La2CoCrO6 (R-3)

The starting structure is a calculated one from the Alexandria database (agm002364978).

How was it computed?
The DFT code relaxed the cell in PBEsol, with the DFT code's soft PAW datasets, plane waves to 420 eV, Gaussian smearing of 0.1 eV. A copy was also relaxed with the hybrid HSE06 and the machine-learned potential SevenNet-l3i5.

Computing times, on virtual CPUs of a shared Intel Xeon server
Method | k-points | One run
PBEsol | 7×7×7 | 2 min on 2 CPUs
HSE06 | 7×7×7 | 4 min on 16 CPUs
SevenNet-l3i5 | n/a | under 1 s on 1 CPU
One run is the wall time to compute the 10-atom cell from scratch, at fixed geometry with those k-points, plus any analysis of its bands, orbitals and charges, which differs between methods.

Bulk La2CoCrO6 was computed with parallel spins. At its relaxed geometry under PBEsol, the lower of two antiparallel starts ends within 15 meV per magnetic atom, so the true order is left open.

Where are the atoms?
data_La2CoCrO6
_symmetry_space_group_name_H-M 'R-3'
_symmetry_Int_Tables_number 148
_cell_length_a 5.441
_cell_length_b 5.441
_cell_length_c 12.957
_cell_angle_alpha 90
_cell_angle_beta 90
_cell_angle_gamma 120
loop_
_atom_site_label
_atom_site_fract_x
_atom_site_fract_y
_atom_site_fract_z
O1 0.1065 0.3306 0.0829
Cr1 0 0 0.5
Co1 0 0 0
La1 0 0 0.2492

What does the calculation predict?
Property | Method and value
Band gap (eV) | PBEsol gives 0.17, HSE06 gives 3.07
Formation energy (eV/atom) | PBEsol gives −2.587, HSE06 gives −2.767
Spin moment per atom (μB) | PBEsol gives 0.30, HSE06 gives 0.30
Volume per atom (Å³) | PBEsol gives 11.07, HSE06 gives 11.26, SevenNet-l3i5 gives 12.17
Bulk modulus (GPa) | PBEsol gives 200

The PBEsol gap is so narrow that the bands may be crossed or inverted. r2SCAN in a DFT program has no result, as its electronic state failed the program's own checks. PBEsol+DMFT in the program w2dynamics has no result, as its moments came out too far above those with which the cell was relaxed.

What is known of its stability?
At 0 K, SevenNet-l3i5 finds a vibration that is very soft or unstable.